Relaxed structures: HfSn2GeO8

In HfSn2GeO8, every Sn atom was replaced by Si or Pb. Each began in the structure of HfSn2GeO8, and the atoms and the lattice relaxed within its symmetry.

HfSn2GeO8 (Cmm2), relaxed in r2SCAN:
{"group": "Cmm2", "cell": {"a": 6.621, "b": 6.662, "c": 6.256}, "sites": [["Ge", "2a", 0, 0, 0.9988], ["Hf", "2b", 0, 0.5, 0.2421], ["O", "4d", 0.1939, 0.5, 0.5024], ["O", "4d", 0.2112, 0.5, 0.0008], ["O", "4e", 0, 0.1873, 0.2318], ["O", "4e", 0, 0.1891, 0.7659], ["Sn", "2a", 0, 0, 0.5002], ["Sn", "2b", 0, 0.5, 0.7573]]}

HfSn2GeO8 (Cmm2), relaxed in PBEsol:
{"group": "Cmm2", "cell": {"a": 6.635, "b": 6.671, "c": 6.269}, "sites": [["Ge", "2a", 0, 0, 0.9992], ["Hf", "2b", 0, 0.5, 0.2419], ["O", "4d", 0.1933, 0.5, 0.5014], ["O", "4d", 0.2107, 0.5, 0.0021], ["O", "4e", 0, 0.1879, 0.2318], ["O", "4e", 0, 0.1889, 0.7656], ["Sn", "2a", 0, 0, 0.4997], ["Sn", "2b", 0, 0.5, 0.7573]]}

HfSi2GeO8 (Cmm2), relaxed in r2SCAN:
{"group": "Cmm2", "cell": {"a": 6.114, "b": 6.326, "c": 5.784}, "sites": [["Ge", "2a", 0, 0, 0.9876], ["Hf", "2b", 0, 0.5, 0.2537], ["O", "4d", 0.1951, 0.5, 0.969], ["O", "4d", 0.2048, 0.5, 0.5288], ["O", "4e", 0, 0.1769, 0.2637], ["O", "4e", 0, 0.1986, 0.739], ["Si", "2a", 0, 0, 0.5125], ["Si", "2b", 0, 0.5, 0.7452]]}

HfPb2GeO8 (Cmm2), relaxed in PBEsol:
{"group": "Cmm2", "cell": {"a": 6.783, "b": 6.786, "c": 6.486}, "sites": [["Ge", "2a", 0, 0, 0.0038], ["Hf", "2b", 0, 0.5, 0.2359], ["O", "4d", 0.1868, 0.5, 0.4911], ["O", "4d", 0.2166, 0.5, 0.0147], ["O", "4e", 0, 0.1831, 0.7756], ["O", "4e", 0, 0.1918, 0.2204], ["Pb", "2a", 0, 0, 0.495], ["Pb", "2b", 0, 0.5, 0.7619]]}

HfPb2GeO8 (Cmm2), held on the lattice of HfSn2GeO8, relaxed in r2SCAN:
{"group": "Cmm2", "cell": {"a": 6.621, "b": 6.662, "c": 6.256}, "sites": [["Ge", "2a", 0, 0, 0.0017], ["Hf", "2b", 0, 0.5, 0.2374], ["O", "4d", 0.1895, 0.5, 0.4938], ["O", "4d", 0.2198, 0.5, 0.0123], ["O", "4e", 0, 0.1854, 0.7749], ["O", "4e", 0, 0.1926, 0.2204], ["Pb", "2a", 0, 0, 0.4951], ["Pb", "2b", 0, 0.5, 0.7631]]}

HfPb2GeO8 (Cmm2), held on the lattice of HfSn2GeO8, relaxed in PBEsol:
{"group": "Cmm2", "cell": {"a": 6.635, "b": 6.671, "c": 6.269}, "sites": [["Ge", "2a", 0, 0, 0.0018], ["Hf", "2b", 0, 0.5, 0.2372], ["O", "4d", 0.1887, 0.5, 0.4932], ["O", "4d", 0.2195, 0.5, 0.0138], ["O", "4e", 0, 0.1852, 0.7743], ["O", "4e", 0, 0.1932, 0.2204], ["Pb", "2a", 0, 0, 0.4945], ["Pb", "2b", 0, 0.5, 0.7633]]}
